Relaxed structures: CuZn5O6

In CuZn5O6, every Cu atom was replaced by Ca or Cd. Each began in the structure of CuZn5O6, and the atoms and the lattice relaxed within its symmetry.

CuZn5O6 (P3m1), spin-polarized, relaxed in r2SCAN (VASP):
{"group": "P3m1", "cell": {"a": 3.222, "c": 15.779}, "sites": [["Cu", "1a", 0, 0, 0.5008], ["O", "1a", 0, 0, 0.2923], ["O", "1a", 0, 0, 0.6274], ["O", "1a", 0, 0, 0.9599], ["O", "1c", "2/3", "1/3", 0.1262], ["O", "1c", "2/3", "1/3", 0.4586], ["O", "1c", "2/3", "1/3", 0.7934], ["Zn", "1a", 0, 0, 0.1666], ["Zn", "1a", 0, 0, 0.834], ["Zn", "1c", "2/3", "1/3", 0.0006], ["Zn", "1c", "2/3", "1/3", 0.3334], ["Zn", "1c", "2/3", "1/3", 0.6675]]}

CuZn5O6 (P3m1), spin-polarized, relaxed in BLYP (SIESTA) (doubtful):
{"group": "P3m1", "cell": {"a": 3.314, "c": 16.076}, "sites": [["Cu", "1a", 0, 0, 0.4988], ["O", "1a", 0, 0, 0.2938], ["O", "1a", 0, 0, 0.6273], ["O", "1a", 0, 0, 0.9598], ["O", "1c", "2/3", "1/3", 0.1268], ["O", "1c", "2/3", "1/3", 0.4614], ["O", "1c", "2/3", "1/3", 0.7931], ["Zn", "1a", 0, 0, 0.1669], ["Zn", "1a", 0, 0, 0.8328], ["Zn", "1c", "2/3", "1/3", 0.3344], ["Zn", "1c", "2/3", "1/3", 0.6657], ["Zn", "1c", "2/3", "1/3", 0.9999]]}

CaZn5O6 (P3m1), relaxed in r2SCAN (VASP):
{"group": "P3m1", "cell": {"a": 3.317, "c": 16.039}, "sites": [["Ca", "1a", 0, 0, 0.4993], ["O", "1a", 0, 0, 0.2832], ["O", "1a", 0, 0, 0.6428], ["O", "1a", 0, 0, 0.9639], ["O", "1c", "2/3", "1/3", 0.1235], ["O", "1c", "2/3", "1/3", 0.4418], ["O", "1c", "2/3", "1/3", 0.8044], ["Zn", "1a", 0, 0, 0.1599], ["Zn", "1a", 0, 0, 0.8406], ["Zn", "1c", "2/3", "1/3", 0.0002], ["Zn", "1c", "2/3", "1/3", 0.3196], ["Zn", "1c", "2/3", "1/3", 0.6814]]}

CaZn5O6 (P3m1), relaxed in BLYP (SIESTA):
{"group": "P3m1", "cell": {"a": 3.396, "c": 16.398}, "sites": [["Ca", "1a", 0, 0, 0.4984], ["O", "1a", 0, 0, 0.2849], ["O", "1a", 0, 0, 0.6401], ["O", "1a", 0, 0, 0.9635], ["O", "1c", "2/3", "1/3", 0.1242], ["O", "1c", "2/3", "1/3", 0.4442], ["O", "1c", "2/3", "1/3", 0.803], ["Zn", "1a", 0, 0, 0.1611], ["Zn", "1a", 0, 0, 0.8396], ["Zn", "1c", "2/3", "1/3", 0.0004], ["Zn", "1c", "2/3", "1/3", 0.3217], ["Zn", "1c", "2/3", "1/3", 0.6796]]}

CdZn5O6 (P3m1), relaxed in r2SCAN (VASP):
{"group": "P3m1", "cell": {"a": 3.284, "c": 16.146}, "sites": [["Cd", "1a", 0, 0, 0.5045], ["O", "1a", 0, 0, 0.283], ["O", "1a", 0, 0, 0.642], ["O", "1a", 0, 0, 0.9623], ["O", "1c", "2/3", "1/3", 0.1226], ["O", "1c", "2/3", "1/3", 0.442], ["O", "1c", "2/3", "1/3", 0.8022], ["Zn", "1a", 0, 0, 0.1607], ["Zn", "1a", 0, 0, 0.8401], ["Zn", "1c", "2/3", "1/3", 0.0003], ["Zn", "1c", "2/3", "1/3", 0.321], ["Zn", "1c", "2/3", "1/3", 0.6799]]}

CdZn5O6 (P3m1), relaxed in BLYP (SIESTA):
{"group": "P3m1", "cell": {"a": 3.374, "c": 16.517}, "sites": [["Cd", "1a", 0, 0, 0.503], ["O", "1a", 0, 0, 0.2837], ["O", "1a", 0, 0, 0.6407], ["O", "1a", 0, 0, 0.9624], ["O", "1c", "2/3", "1/3", 0.1231], ["O", "1c", "2/3", "1/3", 0.4433], ["O", "1c", "2/3", "1/3", 0.8018], ["Zn", "1a", 0, 0, 0.1612], ["Zn", "1a", 0, 0, 0.8398], ["Zn", "1c", "2/3", "1/3", 0.0005], ["Zn", "1c", "2/3", "1/3", 0.322], ["Zn", "1c", "2/3", "1/3", 0.6791]]}

CdZn5O6 (P3m1), held on the lattice of CuZn5O6, relaxed in r2SCAN (VASP):
{"group": "P3m1", "cell": {"a": 3.222, "c": 15.779}, "sites": [["Cd", "1a", 0, 0, 0.5054], ["O", "1a", 0, 0, 0.2831], ["O", "1a", 0, 0, 0.6427], ["O", "1a", 0, 0, 0.9625], ["O", "1c", "2/3", "1/3", 0.1228], ["O", "1c", "2/3", "1/3", 0.4415], ["O", "1c", "2/3", "1/3", 0.8024], ["Zn", "1a", 0, 0, 0.1604], ["Zn", "1a", 0, 0, 0.8397], ["Zn", "1c", "2/3", "1/3", 0.0001], ["Zn", "1c", "2/3", "1/3", 0.3204], ["Zn", "1c", "2/3", "1/3", 0.6797]]}

CdZn5O6 (P3m1), held on the lattice of CuZn5O6, relaxed in PBEsol (Quantum ESPRESSO):
{"group": "P3m1", "cell": {"a": 3.218, "c": 15.638}, "sites": [["Cd", "1a", 0, 0, 0.5053], ["O", "1a", 0, 0, 0.2834], ["O", "1a", 0, 0, 0.643], ["O", "1a", 0, 0, 0.963], ["O", "1c", "2/3", "1/3", 0.1232], ["O", "1c", "2/3", "1/3", 0.4418], ["O", "1c", "2/3", "1/3", 0.8029], ["Zn", "1a", 0, 0, 0.1599], ["Zn", "1a", 0, 0, 0.8394], ["Zn", "1c", "2/3", "1/3", 0.3199], ["Zn", "1c", "2/3", "1/3", 0.6792], ["Zn", "1c", "2/3", "1/3", 0.9996]]}

CdZn5O6 (P3m1), held on the lattice of CuZn5O6, relaxed in BLYP (SIESTA):
{"group": "P3m1", "cell": {"a": 3.314, "c": 16.078}, "sites": [["Cd", "1a", 0, 0, 0.5038], ["O", "1a", 0, 0, 0.2837], ["O", "1a", 0, 0, 0.6419], ["O", "1a", 0, 0, 0.9629], ["O", "1c", "2/3", "1/3", 0.1233], ["O", "1c", "2/3", "1/3", 0.443], ["O", "1c", "2/3", "1/3", 0.8026], ["Zn", "1a", 0, 0, 0.1603], ["Zn", "1a", 0, 0, 0.8394], ["Zn", "1c", "2/3", "1/3", 0.3208], ["Zn", "1c", "2/3", "1/3", 0.6791], ["Zn", "1c", "2/3", "1/3", 0.9998]]}
